Relaxed structures: Pb5S2SeTe2

Films of Pb5S2SeTe2 with (010) faces were cut to different thicknesses. Each has the bulk's composition, and bare surfaces. Indices refer to the conventional cell of the ordered crystal (Imm2). The in-plane lattice was held at the bulk's, and all atoms relaxed.

Pb5S2SeTe2 (Imm2), relaxed in PBEsol:
{"group": "Imm2", "cell": {"a": 4.336, "b": 6.207, "c": 21.783}, "sites": [["Pb", "2a", 0, 0, 0.1922], ["Pb", "2a", 0, 0, 0.4086], ["Pb", "2a", 0, 0, 0.5924], ["Pb", "2a", 0, 0, 0.811], ["Pb", "2a", 0, 0, 0.996], ["S", "2b", 0, 0.5, 0.404], ["S", "2b", 0, 0.5, 0.9997], ["Se", "2b", 0, 0.5, 0.5943], ["Te", "2b", 0, 0.5, 0.2011], ["Te", "2b", 0, 0.5, 0.8008]]}

The (010) surface of Pb5S2SeTe2 (Imm2), 6.2 Å film, relaxed in HSE06:
20
Lattice="22.0397 0 0 0 4.3813 0 0 0 16.1036" pbc="T T F"
Te 4.423 0 6.231
Te 17.564 0 6.437
Pb 2.013 2.191 6.439
Pb 19.975 2.191 6.594
Se 8.944 0 6.724
S 22.017 0 6.68
Pb 6.772 2.191 6.676
Pb 11.127 2.191 6.768
Pb 15.213 2.191 6.882
S 13.171 0 7.015
S 2.151 2.191 9.089
Pb 4.193 0 9.221
Pb 0.107 0 9.336
Pb 17.792 0 9.428
S 10.997 2.191 9.424
Se 19.964 2.191 9.38
Pb 8.956 0 9.509
Pb 13.033 0 9.664
Te 6.545 2.191 9.666
Te 15.443 2.191 9.872

The (010) surface of Pb5S2SeTe2 (Imm2), 6.2 Å film, relaxed in PBEsol:
20
Lattice="21.784 0 0 0 4.3354 0 0 0 16.1036" pbc="T T F"
Te 4.372 0 6.215
Te 17.361 0 6.402
Pb 1.991 2.168 6.477
Pb 19.745 2.168 6.63
Se 8.837 0 6.681
S 21.761 0 6.665
Pb 6.689 2.168 6.711
Pb 10.998 2.168 6.769
Pb 15.039 2.168 6.897
S 13.02 0 6.965
S 2.128 2.168 9.138
Pb 4.147 0 9.207
Pb 0.106 0 9.335
Pb 17.581 0 9.393
S 10.869 2.168 9.438
Se 19.729 2.168 9.423
Pb 8.853 0 9.474
Pb 12.883 0 9.626
Te 6.469 2.168 9.702
Te 15.264 2.168 9.889

The (010) surface of Pb5S2SeTe2 (Imm2), 6.2 Å film, relaxed in r2SCAN:
20
Lattice="22.0647 0 0 0 4.3924 0 0 0 16.1036" pbc="T T F"
Te 4.426 0 6.232
Te 17.586 0 6.435
Pb 2.009 2.196 6.427
Pb 20.003 2.196 6.583
Se 8.957 0 6.73
S 22.043 0 6.692
Pb 6.782 2.196 6.671
Pb 11.142 2.196 6.749
Pb 15.225 2.196 6.875
S 13.183 0 7.019
S 2.151 2.196 9.084
Pb 4.193 0 9.229
Pb 0.109 0 9.354
Pb 17.815 0 9.433
S 11.011 2.196 9.412
Se 19.99 2.196 9.374
Pb 8.97 0 9.52
Pb 13.042 0 9.676
Te 6.553 2.196 9.668
Te 15.458 2.196 9.871

The (010) surface of Pb5S2SeTe2 (Imm2), 9.3 Å film, relaxed in HSE06:
30
Lattice="22.0397 0 0 0 4.3813 0 0 0 19.2071" pbc="T T F"
Te 4.279 0 6.382
Te 17.506 0 6.381
Pb 6.917 2.191 6.514
Pb 15.356 2.191 6.491
Se 8.821 0 6.585
S 13.011 0 6.72
S 21.886 0 6.708
Pb 2.155 2.191 6.732
Pb 11.244 2.191 6.739
Pb 20.139 2.191 6.66
Pb 0.068 0 9.604
Pb 4.246 0 9.604
Pb 8.967 0 9.604
Pb 13.085 0 9.604
Pb 17.739 0 9.604
S 2.112 2.191 9.604
Te 6.547 2.191 9.604
S 10.971 2.191 9.604
Te 15.377 2.191 9.604
Se 19.878 2.191 9.604
S 13.011 0 12.487
S 21.886 0 12.499
Pb 2.155 2.191 12.475
Pb 11.244 2.191 12.469
Pb 20.139 2.191 12.547
Se 8.821 0 12.622
Pb 6.917 2.191 12.693
Pb 15.356 2.191 12.717
Te 4.279 0 12.825
Te 17.506 0 12.826

The (010) surface of Pb5S2SeTe2 (Imm2), 9.3 Å film, relaxed in PBEsol:
30
Lattice="21.784 0 0 0 4.3354 0 0 0 19.2071" pbc="T T F"
Te 4.334 0 6.41
Te 17.4 0 6.423
Pb 6.702 2.168 6.53
Pb 15.008 2.168 6.536
Se 8.843 0 6.613
S 13.004 0 6.728
S 21.771 0 6.718
Pb 19.771 2.168 6.672
Pb 1.99 2.168 6.775
Pb 10.982 2.168 6.77
Pb 0.055 0 9.604
Pb 4.179 0 9.604
Pb 8.853 0 9.604
Pb 12.935 0 9.604
Pb 17.551 0 9.604
S 2.123 2.168 9.604
Te 6.507 2.168 9.604
S 10.892 2.168 9.604
Te 15.248 2.168 9.604
Se 19.699 2.168 9.604
Pb 1.99 2.168 12.432
Pb 10.982 2.168 12.438
S 13.004 0 12.479
S 21.771 0 12.489
Pb 19.771 2.168 12.535
Se 8.843 0 12.594
Pb 6.702 2.168 12.677
Pb 15.008 2.168 12.672
Te 4.334 0 12.797
Te 17.4 0 12.785

The (010) surface of Pb5S2SeTe2 (Imm2), 9.3 Å film, relaxed in r2SCAN:
30
Lattice="22.0647 0 0 0 4.3924 0 0 0 19.2071" pbc="T T F"
Te 4.283 0 6.376
Te 17.528 0 6.377
Pb 6.925 2.196 6.508
Pb 15.367 2.196 6.484
Se 8.837 0 6.584
S 13.028 0 6.719
S 21.913 0 6.708
Pb 2.15 2.196 6.729
Pb 11.253 2.196 6.73
Pb 20.157 2.196 6.656
Pb 0.073 0 9.604
Pb 4.252 0 9.604
Pb 8.984 0 9.604
Pb 13.1 0 9.604
Pb 17.765 0 9.604
S 2.112 2.196 9.604
Te 6.557 2.196 9.604
S 10.983 2.196 9.604
Te 15.393 2.196 9.604
Se 19.904 2.196 9.604
S 13.028 0 12.488
S 21.913 0 12.499
Pb 2.15 2.196 12.478
Pb 11.253 2.196 12.477
Se 8.837 0 12.623
Pb 20.157 2.196 12.552
Pb 6.925 2.196 12.699
Pb 15.367 2.196 12.723
Te 4.283 0 12.831
Te 17.528 0 12.831

The (010) surface of Pb5S2SeTe2 (Imm2), 12.4 Å film, relaxed in HSE06:
40
Lattice="22.0397 0 0 0 4.3813 0 0 0 22.3107" pbc="T T F"
Te 4.389 0 6.127
Te 17.578 0 6.311
Se 8.929 0 6.545
Pb 2.036 2.191 6.479
Pb 6.776 2.191 6.457
Pb 11.126 2.191 6.644
Pb 15.245 2.191 6.638
Pb 19.997 2.191 6.61
S 21.997 0 6.696
S 13.159 0 6.838
Pb 4.217 0 9.206
S 2.157 2.191 9.173
S 10.988 2.191 9.34
Pb 0.109 0 9.385
Pb 8.967 0 9.39
Pb 17.773 0 9.389
Se 19.937 2.191 9.443
Pb 13.036 0 9.516
Te 6.564 2.191 9.475
Te 15.416 2.191 9.658
Te 4.396 0 12.652
Te 17.584 0 12.836
Pb 2.016 2.191 12.795
Se 8.917 0 12.868
Pb 6.753 2.191 12.922
Pb 11.129 2.191 12.926
Pb 19.986 2.191 12.921
S 22.008 0 12.971
S 13.177 0 13.138
Pb 15.236 2.191 13.105
S 2.139 2.191 15.473
S 10.977 2.191 15.615
Pb 0.106 0 15.666
Pb 4.226 0 15.672
Pb 8.977 0 15.701
Pb 13.056 0 15.831
Se 19.949 2.191 15.766
Pb 17.796 0 15.853
Te 6.558 2.191 16
Te 15.409 2.191 16.184

The (010) surface of Pb5S2SeTe2 (Imm2), 12.4 Å film, relaxed in PBEsol:
40
Lattice="21.784 0 0 0 4.3354 0 0 0 22.3107" pbc="T T F"
Te 4.336 0 6.199
Te 17.387 0 6.352
Pb 6.693 2.168 6.531
Se 8.839 0 6.61
Pb 1.992 2.168 6.652
Pb 15.037 2.168 6.695
Pb 19.763 2.168 6.713
S 21.757 0 6.778
Pb 10.989 2.168 6.789
S 13.013 0 6.902
Pb 4.161 0 9.287
Pb 17.57 0 9.433
S 2.134 2.168 9.38
Pb 0.095 0 9.525
Pb 8.854 0 9.485
S 10.871 2.168 9.521
Pb 12.898 0 9.628
Te 6.49 2.168 9.553
Se 19.71 2.168 9.568
Te 15.251 2.168 9.714
Te 4.359 0 12.596
Se 8.818 0 12.742
Pb 2.006 2.168 12.683
Te 17.382 0 12.757
S 21.763 0 12.789
Pb 10.987 2.168 12.786
Pb 19.746 2.168 12.825
S 13.026 0 12.93
Pb 6.678 2.168 12.878
Pb 15.053 2.168 13.024
S 2.121 2.168 15.409
Pb 0.097 0 15.522
S 10.865 2.168 15.533
Pb 4.145 0 15.616
Pb 8.871 0 15.598
Pb 12.884 0 15.659
Se 19.731 2.168 15.701
Pb 17.585 0 15.78
Te 6.495 2.168 15.959
Te 15.228 2.168 16.112

The (010) surface of Pb5S2SeTe2 (Imm2), 12.4 Å film, relaxed in r2SCAN:
40
Lattice="22.0647 0 0 0 4.3924 0 0 0 22.3107" pbc="T T F"
Te 4.392 0 6.126
Te 17.604 0 6.312
Pb 6.785 2.196 6.448
Pb 2.028 2.196 6.499
Se 8.945 0 6.552
Pb 15.251 2.196 6.633
Pb 20.022 2.196 6.623
S 22.028 0 6.73
Pb 11.137 2.196 6.651
S 13.174 0 6.857
Pb 4.22 0 9.217
S 2.164 2.196 9.207
Pb 0.11 0 9.436
Pb 8.976 0 9.411
Pb 17.793 0 9.403
S 11.001 2.196 9.361
Te 6.576 2.196 9.476
Se 19.964 2.196 9.469
Pb 13.045 0 9.552
Te 15.43 2.196 9.661
Te 4.398 0 12.65
Se 8.932 0 12.842
Te 17.609 0 12.835
Pb 2.013 2.196 12.758
S 22.034 0 12.95
Pb 6.76 2.196 12.908
Pb 11.143 2.196 12.875
Pb 20.008 2.196 12.899
S 13.196 0 13.103
Pb 15.252 2.196 13.094
S 2.142 2.196 15.454
S 10.995 2.196 15.58
Pb 0.105 0 15.659
Pb 4.218 0 15.678
Pb 8.99 0 15.687
Pb 13.061 0 15.812
Se 19.978 2.196 15.759
Pb 17.818 0 15.863
Te 6.572 2.196 15.999
Te 15.424 2.196 16.185
